Computed properties of CuHg2GaTe4 (I-42m)

The starting structure is a calculated one, made by putting other elements into a structure from the Materials Project or the Crystallography Open Database and relaxing it with the learned potential PET-OMat.

Method
r2SCAN: meta-GGA DFT (VASP), gave the structure
HSE06: hybrid DFT (VASP), at the r2SCAN geometry
PBEsol: plane-wave DFT (VASP), relaxed for itself

Computing times, on virtual CPUs of a shared AMD EPYC server
Method | k-points | One run
r2SCAN (VASP) | 6×6×6 | not given
r2SCAN (GPAW) | 6×6×6 | 11 min on 8 CPUs
PBEsol (VASP) | 6×6×6 | not given
TM (VASP) | 6×6×6 | not given
r2SCANh (VASP) | 3×3×3 | not given
HSE06 (VASP) | 3×3×3 | not given
One run is the wall time to compute the 8-atom cell from scratch, at fixed geometry with those k-points, plus any analysis of its bands, orbitals and charges, which differs between methods.

Spin-orbit coupling is left out of the properties listed below, though the crystal holds Hg and Te.

Structure
The crystal is tetragonal (I-42m). Its primitive cell in JSON:
{"lattice_angstrom": [[-3.1287, 3.1287, 6.3801], [3.1287, -3.1287, 6.3801], [3.1287, 3.1287, -6.3801]], "species": ["Cu", "Ga", "Te", "Te", "Te", "Te", "Hg", "Hg"], "fractional": [[0.0, 0.0, 0.0], [0.5, 0.5, 0.0], [0.8662, 0.357, 0.0], [0.643, 0.643, 0.5092], [0.357, 0.8662, 0.0], [0.1338, 0.1338, 0.4908], [0.25, 0.75, 0.5], [0.75, 0.25, 0.5]]}

Ga has 4 Te at 2.67 Å; Cu has 4 Te at 2.60 Å; Hg has 4 Te at 2.83 Å.

Properties
Property | r2SCAN | HSE06 | PBEsol
Band gap (eV) | 0.04 | 0.53 | 0.00
Formation energy (eV/atom) | −0.258 | n/a | −0.179
Volume per atom (Å³) | 31.23 | n/a | 30.49

The r2SCAN gap is so narrow that the bands may be crossed or inverted.

Stability
At 0 K, the machine-learned potential PET-OMat-S finds no imaginary vibration in a supercell of 64 atoms.